Relaxed structures: EuPd2Sn2

In EuPd2Sn2, every Eu atom was replaced by Li or Mg. Each began in the structure of EuPd2Sn2, and the atoms and the lattice relaxed within its symmetry.

MgPd2Sn2 (P4/nmm), held on the lattice of EuPd2Sn2, relaxed in PBEsol (VASP):
{"group": "P4/nmm", "origin": 2, "cell": {"a": 4.536, "c": 10.692}, "sites": [["Mg", "2c", 0.25, 0.25, 0.17], ["Pd", "2a", 0.25, 0.75, 0], ["Pd", "2c", 0.25, 0.25, 0.6277], ["Sn", "2b", 0.25, 0.75, 0.5], ["Sn", "2c", 0.25, 0.25, 0.8653]]}
